Crystal record: Ag7AuIn2Sb (Cm)

This crystal was built from Au8Ga2Sb (C2/m) by replacing 87.5% of the Au by Ag in an ordered pattern, then replacing Ga by In.

We optimised the atoms and lattice with plane-wave r2SCAN in our DFT code, keeping the symmetry. For comparison we relaxed it with PBEsol (our DFT code) and the machine-learned potential MACE-MPA-0.

Computing times, on virtual CPUs of a shared AMD EPYC server
Method | k-points | One run
r2SCAN (our DFT code) | 8×5×8 | 3.7 min on 2 CPUs
r2SCAN (VASP) | 8×5×8 | not given
PBEsol (our DFT code) | 8×5×8 | 3.3 min on 1 CPU
rMS-RPBEl (VASP) | 8×5×8 | not given
r2SCAN+SOC (our DFT code) | 8×5×8 | 5 min on 6 CPUs
HSE06 (our DFT code) | 8×5×8 | 4.5 min on 16 CPUs
MACE-MPA-0 | n/a | under 1 s on 1 CPU
One run is the wall time to compute the 11-atom cell from scratch, at fixed geometry with those k-points, plus any analysis of its bands, orbitals and charges, which differs between methods.

The density of states is a broadened average over interpolated bands, and can be 20% or more from the value at the Fermi level itself.

Monoclinic, Cm (No. 8), with a = 15.283 Å, b = 4.144 Å, c = 6.844 Å, β = 106.2°
In 2a (0.7224, 0, 0.649), 2a (0.2797, 0, 0.354)
Sb 2a (0.0004, 0, 0.995)
Au 2a (0.9067, 0, 0.542)
Ag 2a (0.0896, 0, 0.457), 2a (0.8188, 0, 0.087), 2a (0.1822, 0, 0.916), 2a (0.6400, 0, 0.192), 2a (0.3596, 0, 0.814), 2a (0.5436, 0, 0.717), 2a (0.4570, 0, 0.277)

Method | Formation energy (eV/atom) | Volume per atom (Å³) | Bulk modulus (GPa) | Density of states within 0.4 eV of E_F (states/eV per atom)
r2SCAN | −0.017 | 18.92 | n/a | 0.29
PBEsol | −0.035 | 18.25 | n/a | 0.30
MACE-MPA-0 | −0.037 | 19.53 | 72 | n/a

It has no band gap in r2SCAN. It has none in HSE06 either.

At 0 K, MACE-MPA-0 finds no imaginary vibration in a supercell of 44 atoms.